Relaxed structures: VGe2

Films of VGe2 with (0001) faces were cut to different thicknesses. Each has the bulk's composition, and bare surfaces. The in-plane lattice was held at the bulk's, and all atoms relaxed.

VGe2 (P6222), relaxed in PBEsol (GPAW):
{"group": "P6_222", "cell": {"a": 4.758, "c": 6.557}, "sites": [["Ge", "6j", 0.1664, 0.3327, 0.5], ["V", "3d", 0, 0.5, "1/6"]]}

The (0001) surface of VGe2 (P6222), 4.4 Å film, relaxed in PBEsol (GPAW):
6
Lattice="4.7582 0 0 -2.3791 4.1208 0 0 0 15.1875" pbc="T T F"
Ge -0.117 1.306 6.36
Ge 2.496 2.815 6.36
V 2.379 0 6.832
V 1.19 2.06 8.355
Ge 3.686 0.754 8.827
Ge -1.307 3.366 8.827

The (0001) surface of VGe2 (P6222), 6.6 Å film, spin-polarized, relaxed in PBEsol (GPAW):
9
Lattice="4.7582 0 0 -2.3791 4.1208 0 0 0 17.375" pbc="T T F"
Ge 0.04 1.423 6.379
Ge 2.34 2.697 6.379
V 2.379 0 6.635
Ge 3.6 0.669 8.688
V 1.19 2.06 8.688
Ge -1.221 3.452 8.688
V -1.19 2.06 10.74
Ge 1.213 0.746 10.996
Ge 1.166 3.375 10.996

The (0001) surface of VGe2 (P6222), 8.8 Å film, spin-polarized, relaxed in PBEsol (GPAW):
12
Lattice="4.7582 0 0 -2.3791 4.1208 0 0 0 19.5625" pbc="T T F"
Ge 0.062 1.431 6.378
Ge 2.317 2.69 6.378
V 2.379 0 6.619
Ge 3.594 0.693 8.661
V 1.19 2.06 8.735
Ge -1.215 3.428 8.661
V -1.19 2.06 10.827
Ge 1.164 0.693 10.902
Ge 1.215 3.428 10.902
V 2.379 0 12.944
Ge -0.062 1.431 13.184
Ge 2.441 2.69 13.184

The (0001) surface of VGe2 (P6222), 10.9 Å film, spin-polarized, relaxed in PBEsol (GPAW):
15
Lattice="4.7582 0 0 -2.3791 4.1208 0 0 0 21.75" pbc="T T F"
Ge 0.063 1.433 6.368
Ge 2.317 2.688 6.368
V 2.379 0 6.621
Ge 3.608 0.703 8.654
V 1.19 2.06 8.728
Ge -1.228 3.417 8.654
Ge 1.194 0.689 10.875
V -1.19 2.06 10.875
Ge 1.185 3.432 10.875
V 2.379 0 13.022
Ge -0.034 1.348 13.096
Ge 2.413 2.772 13.096
V 1.19 2.06 15.129
Ge 3.486 0.662 15.382
Ge -1.107 3.458 15.382
